Relaxed structures: PbGeAs2

In PbGeAs2, every Pb atom was replaced by Mg or Zn. Each began in the structure of PbGeAs2, and the atoms and the lattice relaxed within its symmetry.

PbGeAs2 (I-42d), unstable to distortion according to a learned potential, relaxed in r2SCAN (VASP):
{"group": "I-42d", "cell": {"a": 6.997, "c": 8.676}, "sites": [["As", "8d", 0.1845, 0.75, 0.625], ["Ge", "4b", 0, 0, 0.5], ["Pb", "4a", 0, 0, 0]]}

PbGeAs2 (I-42d), unstable to distortion according to a learned potential, relaxed in LAK (VASP) (doubtful: it relaxed to a cell whose proportions differ from the given one's by over 8%):
{"group": "I-42d", "cell": {"a": 6.971, "c": 9.675}, "sites": [["As", "8d", 0.1829, 0.75, 0.625], ["Ge", "4b", 0, 0, 0.5], ["Pb", "4a", 0, 0, 0]]}

PbGeAs2 (I-42d), unstable to distortion according to a learned potential, relaxed in mBEEF (VASP) (doubtful: it relaxed to a cell whose proportions differ from the given one's by over 8%):
{"group": "I-42d", "cell": {"a": 6.851, "c": 9.342}, "sites": [["As", "8d", 0.186, 0.75, 0.625], ["Ge", "4b", 0, 0, 0.5], ["Pb", "4a", 0, 0, 0]]}

MgGeAs2 (I-42d), relaxed in r2SCAN (VASP):
{"group": "I-42d", "cell": {"a": 5.959, "c": 11.106}, "sites": [["As", "8d", 0.2252, 0.75, 0.625], ["Ge", "4b", 0, 0, 0.5], ["Mg", "4a", 0, 0, 0]]}

MgGeAs2 (I-42d), relaxed in LAK (VASP):
{"group": "I-42d", "cell": {"a": 5.998, "c": 11.374}, "sites": [["As", "8d", 0.2284, 0.75, 0.625], ["Ge", "4b", 0, 0, 0.5], ["Mg", "4a", 0, 0, 0]]}

MgGeAs2 (I-42d), relaxed in mBEEF (VASP):
{"group": "I-42d", "cell": {"a": 5.941, "c": 11.181}, "sites": [["As", "8d", 0.2251, 0.75, 0.625], ["Ge", "4b", 0, 0, 0.5], ["Mg", "4a", 0, 0, 0]]}
